Relaxed structures: BaSrSn4O6

In BaSrSn4O6, every Sn atom was replaced by Ge or Pb. Each began in the structure of BaSrSn4O6, and the atoms and the lattice relaxed within its symmetry.

BaSrGe4O6 (Amm2), relaxed in PBEsol (VASP):
{"group": "Amm2", "cell": {"a": 7.734, "b": 5.957, "c": 8.848}, "sites": [["Ba", "2b", 0.5, 0, 0.0154], ["Ge", "4c", 0.2331, 0, 0.3409], ["Ge", "4c", 0.2575, 0, 0.6636], ["O", "2a", 0, 0, 0.2831], ["O", "2b", 0.5, 0, 0.691], ["O", "8f", 0.2344, 0.2124, 0.5033], ["Sr", "2a", 0, 0, 0.9882]]}

BaSrGe4O6 (Amm2), relaxed in r2SCAN (VASP):
{"group": "Amm2", "cell": {"a": 7.76, "b": 6.023, "c": 8.913}, "sites": [["Ba", "2b", 0.5, 0, 0.0133], ["Ge", "4c", 0.2317, 0, 0.3434], ["Ge", "4c", 0.2586, 0, 0.6618], ["O", "2a", 0, 0, 0.2872], ["O", "2b", 0.5, 0, 0.6832], ["O", "8f", 0.233, 0.2096, 0.5038], ["Sr", "2a", 0, 0, 0.9905]]}

BaSrPb4O6 (Amm2), relaxed in PBEsol (VASP):
{"group": "Amm2", "cell": {"a": 7.938, "b": 6.259, "c": 10.011}, "sites": [["Ba", "2b", 0.5, 0, 0.9901], ["O", "2a", 0, 0, 0.2588], ["O", "2b", 0.5, 0, 0.7278], ["O", "8f", 0.2376, 0.236, 0.5008], ["Pb", "4c", 0.2324, 0, 0.668], ["Pb", "4c", 0.2584, 0, 0.3347], ["Sr", "2a", 0, 0, 0.015]]}

BaSrPb4O6 (Amm2), relaxed in r2SCAN (VASP):
{"group": "Amm2", "cell": {"a": 8.01, "b": 6.307, "c": 10.064}, "sites": [["Ba", "2b", 0.5, 0, 0.9895], ["O", "2a", 0, 0, 0.2618], ["O", "2b", 0.5, 0, 0.7225], ["O", "8f", 0.2366, 0.2343, 0.501], ["Pb", "4c", 0.2334, 0, 0.6675], ["Pb", "4c", 0.2567, 0, 0.3356], ["Sr", "2a", 0, 0, 0.0159]]}

BaSrPb4O6 (Amm2), held on the lattice of BaSrSn4O6, relaxed in HSE06 (VASP):
{"group": "Amm2", "cell": {"a": 7.971, "b": 6.168, "c": 9.687}, "sites": [["Ba", "2b", 0.5, 0, 0.9976], ["O", "2a", 0, 0, 0.2618], ["O", "2b", 0.5, 0, 0.722], ["O", "8f", 0.2371, 0.2344, 0.501], ["Pb", "4c", 0.2329, 0, 0.6721], ["Pb", "4c", 0.2578, 0, 0.3312], ["Sr", "2a", 0, 0, 0.008]]}

BaSrPb4O6 (Amm2), held on the lattice of BaSrSn4O6, relaxed in PBEsol (VASP):
{"group": "Amm2", "cell": {"a": 7.907, "b": 6.115, "c": 9.58}, "sites": [["Ba", "2b", 0.5, 0, 0.0005], ["O", "2a", 0, 0, 0.2572], ["O", "2b", 0.5, 0, 0.728], ["O", "8f", 0.2374, 0.2376, 0.5009], ["Pb", "4c", 0.2294, 0, 0.6744], ["Pb", "4c", 0.2615, 0, 0.3288], ["Sr", "2a", 0, 0, 0.0043]]}

BaSrPb4O6 (Amm2), held on the lattice of BaSrSn4O6, relaxed in r2SCAN (VASP):
{"group": "Amm2", "cell": {"a": 7.99, "b": 6.153, "c": 9.663}, "sites": [["Ba", "2b", 0.5, 0, 0.999], ["O", "2a", 0, 0, 0.2604], ["O", "2b", 0.5, 0, 0.7225], ["O", "8f", 0.2364, 0.2361, 0.5012], ["Pb", "4c", 0.231, 0, 0.6736], ["Pb", "4c", 0.2593, 0, 0.3301], ["Sr", "2a", 0, 0, 0.0059]]}
